Relaxed structures: HfSeTe

In HfSeTe, one Se atom in 8 was replaced by Cl, As or Sb. All runs used one cell of 24 atoms, in which the atoms and the lattice relaxed.

HfSeTe (I-4m2), relaxed in r2SCAN (our DFT code):
{"group": "I-4m2", "cell": {"a": 7.945, "c": 11.196}, "sites": [["Hf", "8i", 0, 0.2403, 0.8795], ["Se", "8i", 0, 0.2375, 0.1193], ["Te", "8i", 0, 0.2442, 0.6213]]}

HfSeTe (I-4m2), relaxed in PBEsol (our DFT code):
{"group": "I-4m2", "cell": {"a": 7.775, "c": 10.928}, "sites": [["Hf", "8i", 0, 0.2402, 0.8794], ["Se", "8i", 0, 0.2438, 0.1229], ["Te", "8i", 0, 0.238, 0.6174]]}

HfSeTe (I-4m2), relaxed in SOGGA (VASP):
{"group": "I-4m2", "cell": {"a": 7.716, "c": 10.842}, "sites": [["Hf", "8i", 0, 0.2402, 0.8793], ["Se", "8i", 0, 0.2458, 0.1239], ["Te", "8i", 0, 0.236, 0.6163]]}

HfSeTe (I-4m2), relaxed in r2SCAN+D3(BJ) (our DFT code):
{"group": "I-4m2", "cell": {"a": 7.865, "c": 11.079}, "sites": [["Hf", "8i", 0, 0.2404, 0.8795], ["Se", "8i", 0, 0.2407, 0.121], ["Te", "8i", 0, 0.2415, 0.6198]]}

HfSeTe (I-4m2), relaxed in HSE06 (our DFT code):
{"group": "I-4m2", "cell": {"a": 7.932, "c": 11.21}, "sites": [["Hf", "8i", 0, 0.2408, 0.8796], ["Se", "8i", 0, 0.2381, 0.119], ["Te", "8i", 0, 0.2431, 0.6215]]}

Cl substituting for Se in HfSeTe (I-4m2), 1 in 8, relaxed in r2SCAN (our DFT code):
24
Lattice="0.0087 5.5927 -5.5927 0 5.6003 5.6003 11.1587 0.0088 -0.0088" pbc="T T T"
Hf 1.326 4.265 -4.265
Se 9.819 4.276 -4.276
Te 4.237 4.224 -4.224
Te 6.918 6.961 -4.215
Hf 1.284 1.353 -1.353
Se 9.786 1.371 -1.371
Te 1.368 4.257 -1.367
Se 6.898 4.281 -1.351
Hf 7.086 6.958 -1.358
Te 9.871 6.971 -1.371
Te 6.918 9.815 -1.361
Te 4.225 1.324 -1.324
Hf 4.225 4.148 -1.348
Cl 4.331 6.85 -1.249
Se 1.328 1.355 1.32
Hf 9.805 1.368 1.306
Se 4.225 4.278 1.322
Hf 6.922 4.274 1.326
Te 9.803 4.256 1.344
Te 1.368 6.967 1.343
Se 6.898 6.952 1.319
Hf 4.225 6.948 1.452
Se 1.328 4.28 4.245
Hf 9.805 4.294 4.233

Cl substituting for Se in HfSeTe (I-4m2), 1 in 8, relaxed in PBEsol (our DFT code):
24
Lattice="0.0091 5.4885 -5.4885 0 5.496 5.496 10.9232 0.0091 -0.0091" pbc="T T T"
Hf 1.306 4.181 -4.181
Te 4.184 4.177 -4.177
Se 9.579 4.168 -4.168
Te 6.736 6.801 -4.164
Se 9.543 1.374 -1.374
Se 6.788 4.168 -1.353
Hf 1.261 1.327 -1.327
Te 4.165 1.272 -1.272
Hf 4.135 4.078 -1.323
Te 1.301 4.209 -1.316
Hf 6.928 6.829 -1.333
Te 9.699 6.816 -1.32
Te 6.736 9.66 -1.305
Cl 4.224 6.742 -1.246
Hf 9.595 1.343 1.282
Se 1.332 1.362 1.321
Se 4.101 4.172 1.324
Hf 6.78 4.192 1.304
Te 9.631 4.206 1.29
Te 1.301 6.812 1.287
Se 6.788 6.849 1.328
Hf 4.135 6.819 1.418
Se 1.332 4.175 4.134
Hf 9.595 4.214 4.153

Cl substituting for Se in HfSeTe (I-4m2), 1 in 8, relaxed in SOGGA (VASP):
24
Lattice="0.0083 5.4445 -5.4445 0 5.4531 5.4531 10.8346 0.0084 -0.0084" pbc="T T T"
Te 4.163 4.156 -4.156
Hf 1.295 4.148 -4.148
Se 9.49 4.121 -4.121
Te 6.668 6.733 -4.142
Se 9.456 1.373 -1.373
Se 6.746 4.121 -1.351
Hf 1.254 1.317 -1.317
Te 4.144 1.253 -1.253
Hf 4.101 4.05 -1.313
Te 1.278 4.188 -1.294
Hf 6.861 6.774 -1.321
Te 9.629 6.75 -1.297
Te 6.668 9.595 -1.28
Cl 4.184 6.698 -1.245
Hf 9.516 1.332 1.274
Se 1.333 1.365 1.322
Se 4.056 4.127 1.326
Hf 6.723 4.158 1.295
Te 9.567 4.184 1.27
Te 1.278 6.747 1.265
Se 6.746 6.804 1.332
Hf 4.101 6.766 1.403
Se 1.333 4.131 4.089
Hf 9.516 4.179 4.121

Cl substituting for Se in HfSeTe (I-4m2), 1 in 8, relaxed in HSE06 (our DFT code):
24
Lattice="0.0095 5.5831 -5.5831 0 5.5934 5.5934 11.1531 0.0095 -0.0095" pbc="T T T"
Hf 1.327 4.255 -4.255
Se 9.813 4.27 -4.27
Te 4.236 4.221 -4.221
Te 6.914 6.947 -4.215
Hf 1.287 1.35 -1.35
Se 9.782 1.37 -1.37
Te 1.365 4.254 -1.359
Se 6.894 4.277 -1.352
Hf 7.081 6.954 -1.361
Te 9.869 6.957 -1.364
Te 6.914 9.808 -1.353
Te 4.224 1.315 -1.315
Hf 4.222 4.14 -1.346
Cl 4.331 6.836 -1.243
Se 1.328 1.355 1.321
Hf 9.802 1.368 1.305
Se 4.223 4.27 1.323
Hf 6.919 4.267 1.326
Te 9.8 4.258 1.336
Se 6.894 6.945 1.317
Te 1.365 6.953 1.339
Hf 4.222 6.939 1.454
Se 1.328 4.272 4.239
Hf 9.802 4.288 4.225

As substituting for Se in HfSeTe (I-4m2), 1 in 8, relaxed in r2SCAN (our DFT code):
24
Lattice="-0.0005 5.5988 -5.5988 0 5.5578 5.5578 11.2729 -0.0005 0.0005" pbc="T T T"
Hf 1.34 4.253 -4.253
Te 4.236 4.258 -4.258
Se 9.934 4.251 -4.251
Se 1.335 6.93 -4.255
Hf 9.915 6.932 -4.249
Te 4.239 1.37 -1.37
Te 1.395 4.227 -1.361
As 4.288 6.939 -1.381
Hf 6.922 6.913 -1.356
Te 9.872 6.928 -1.37
Se 1.335 9.813 -1.372
Hf 9.915 9.807 -1.374
Hf 1.35 1.336 -1.336
Se 9.94 1.332 -1.332
Se 6.987 4.228 -1.349
Hf 4.31 4.307 -1.35
Te 7.026 1.341 1.336
Se 4.319 4.223 1.334
Hf 6.996 4.232 1.326
Te 9.899 4.221 1.337
Te 1.395 6.919 1.331
Hf 4.31 6.908 1.251
Se 6.987 6.907 1.329
Te 7.026 4.222 4.217

As substituting for Se in HfSeTe (I-4m2), 1 in 8, relaxed in PBEsol (our DFT code):
24
Lattice="-0.0035 5.4875 -5.4875 0 5.4272 5.4272 11.0653 -0.0036 0.0036" pbc="T T T"
Hf 1.299 4.165 -4.165
Te 4.176 4.211 -4.211
Hf 9.723 6.791 -4.164
Se 9.716 4.13 -4.13
Se 1.33 6.822 -4.141
Se 6.886 4.101 -1.364
As 4.188 6.828 -1.401
Se 1.33 9.568 -1.395
Hf 9.723 9.591 -1.363
Hf 1.312 1.312 -1.312
Te 4.188 1.309 -1.309
Se 9.724 1.335 -1.335
Te 1.35 4.176 -1.301
Hf 4.232 4.203 -1.333
Te 9.717 6.736 -1.309
Hf 6.819 6.762 -1.335
Hf 4.232 6.76 1.224
Te 6.86 1.274 1.272
Se 4.215 4.095 1.332
Hf 6.877 4.134 1.293
Te 9.747 4.161 1.266
Te 1.35 6.728 1.251
Se 6.886 6.791 1.326
Te 6.86 4.155 4.153

As substituting for Se in HfSeTe (I-4m2), 1 in 8, relaxed in SOGGA (VASP):
24
Lattice="-0.0025 5.4331 -5.4331 0 5.3893 5.3893 10.9765 -0.0026 0.0026" pbc="T T T"
Te 4.155 4.182 -4.182
Hf 1.284 4.12 -4.12
Se 9.621 4.078 -4.078
Hf 9.646 6.729 -4.12
Se 1.333 6.768 -4.086
Se 6.845 4.055 -1.362
As 4.138 6.783 -1.394
Se 1.333 9.475 -1.379
Hf 1.294 1.298 -1.298
Te 4.167 1.281 -1.281
Se 9.631 1.335 -1.335
Te 1.332 4.153 -1.272
Hf 4.2 4.163 -1.315
Hf 6.774 6.704 -1.314
Te 9.654 6.665 -1.275
Hf 9.646 9.509 -1.34
Te 6.79 1.256 1.249
Te 9.681 4.142 1.248
Te 1.332 6.661 1.237
Hf 4.2 6.704 1.226
Se 4.17 4.05 1.34
Hf 6.826 4.1 1.289
Se 6.845 6.751 1.334
Te 6.79 4.14 4.134

Sb substituting for Se in HfSeTe (I-4m2), 1 in 8, relaxed in r2SCAN (our DFT code):
24
Lattice="0.013 5.6176 -5.6176 0 5.5579 5.5579 11.3177 0.0131 -0.0131" pbc="T T T"
Hf 1.334 4.261 -4.261
Te 4.251 4.271 -4.271
Se 9.984 4.28 -4.28
Se 1.343 6.936 -4.276
Hf 9.964 6.965 -4.279
Sb 4.178 7.125 -1.567
Te 4.259 1.353 -1.353
Te 1.417 4.224 -1.366
Hf 4.327 4.234 -1.353
Se 7.01 4.255 -1.363
Hf 7.056 6.932 -1.374
Te 9.968 6.957 -1.399
Se 1.343 9.834 -1.379
Hf 9.964 9.837 -1.407
Hf 1.336 1.335 -1.335
Se 9.984 1.348 -1.348
Te 7.069 1.352 1.331
Se 4.365 4.243 1.315
Hf 7.058 4.248 1.31
Te 9.951 4.235 1.323
Te 1.417 6.924 1.334
Hf 4.327 6.91 1.324
Se 7.01 6.921 1.303
Te 7.069 4.227 4.206

Sb substituting for Se in HfSeTe (I-4m2), 1 in 8, relaxed in PBEsol (our DFT code):
24
Lattice="-0.0044 5.4541 -5.4541 0 5.4477 5.4477 11.09 -0.0045 0.0045" pbc="T T T"
Te 4.175 4.18 -4.18
Te 6.879 6.725 -4.169
Hf 1.269 4.131 -4.131
Se 9.725 4.094 -4.094
Se 1.329 6.782 -4.105
Hf 9.741 6.759 -4.129
Sb 4.056 6.993 -1.545
Hf 1.287 1.299 -1.299
Te 4.207 1.267 -1.267
Se 9.741 1.34 -1.34
Hf 4.233 4.105 -1.297
Se 6.891 4.09 -1.336
Te 1.365 4.163 -1.27
Hf 6.938 6.745 -1.298
Te 9.791 6.723 -1.276
Se 1.329 9.552 -1.334
Te 6.879 9.616 -1.277
Hf 9.741 9.576 -1.311
Hf 6.928 4.14 1.307
Te 9.782 4.162 1.285
Te 1.365 6.718 1.284
Hf 4.233 6.745 1.343
Se 4.24 4.095 1.353
Se 6.891 6.784 1.358

Sb substituting for Se in HfSeTe (I-4m2), 1 in 8, relaxed in SOGGA (VASP):
24
Lattice="-0.0067 5.411 -5.411 0 5.4065 5.4065 10.9939 -0.0069 0.0069" pbc="T T T"
Te 4.148 4.155 -4.155
Hf 1.251 4.098 -4.098
Se 1.328 6.741 -4.061
Te 6.799 6.659 -4.144
Hf 9.65 6.706 -4.095
Se 9.623 4.048 -4.048
Sb 4.004 6.952 -1.545
Hf 1.273 1.29 -1.29
Se 9.64 1.339 -1.339
Se 6.845 4.044 -1.337
Hf 4.197 4.073 -1.286
Hf 6.884 6.688 -1.282
Te 9.721 6.657 -1.251
Se 1.328 9.467 -1.335
Hf 9.65 9.501 -1.299
Te 6.799 9.551 -1.253
Te 4.182 1.242 -1.242
Te 1.343 4.145 -1.249
Hf 6.872 4.105 1.302
Te 9.713 4.14 1.266
Te 1.343 6.656 1.262
Hf 4.197 6.692 1.333
Se 4.192 4.046 1.36
Se 6.845 6.743 1.362

Sb substituting for Se in HfSeTe (I-4m2), 1 in 8, relaxed in r2SCAN+D3(BJ) (our DFT code):
24
Lattice="0.0093 5.5683 -5.5683 0 5.5072 5.5072 11.2137 0.0093 -0.0093" pbc="T T T"
Hf 1.319 4.221 -4.221
Te 4.223 4.246 -4.246
Se 9.873 4.223 -4.223
Se 1.341 6.891 -4.225
Hf 9.867 6.901 -4.239
Sb 4.121 7.076 -1.569
Se 6.961 4.197 -1.365
Hf 6.993 6.868 -1.361
Te 9.886 6.877 -1.37
Se 1.341 9.733 -1.383
Hf 9.867 9.746 -1.393
Hf 1.325 1.327 -1.327
Te 4.233 1.326 -1.326
Se 9.875 1.349 -1.349
Te 1.389 4.202 -1.34
Hf 4.285 4.193 -1.341
Te 6.987 1.323 1.31
Se 4.308 4.188 1.319
Hf 6.996 4.205 1.302
Te 9.873 4.207 1.3
Te 1.389 6.848 1.305
Hf 4.285 6.848 1.314
Se 6.961 6.872 1.311
Te 6.987 4.197 4.184

Sb substituting for Se in HfSeTe (I-4m2), 1 in 8, relaxed in HSE06 (our DFT code):
24
Lattice="0.0082 5.6384 -5.6384 0 5.5338 5.5338 11.3355 0.0083 -0.0083" pbc="T T T"
Hf 1.346 4.268 -4.268
Te 4.257 4.295 -4.295
Se 10.002 4.296 -4.296
Se 1.337 6.96 -4.295
Hf 9.99 6.977 -4.301
Sb 4.152 7.121 -1.587
Te 4.255 1.351 -1.351
Te 1.41 4.227 -1.388
Hf 4.34 4.243 -1.366
Se 7.014 4.247 -1.383
Hf 7.057 6.943 -1.409
Te 9.956 6.943 -1.41
Se 1.337 9.829 -1.426
Hf 9.99 9.835 -1.443
Hf 1.364 1.347 -1.347
Se 9.993 1.333 -1.333
Te 7.078 1.346 1.33
Se 4.375 4.237 1.296
Hf 7.072 4.235 1.299
Te 9.968 4.228 1.306
Te 1.41 6.922 1.307
Hf 4.34 6.899 1.29
Se 7.014 6.917 1.286
Te 7.078 4.204 4.188
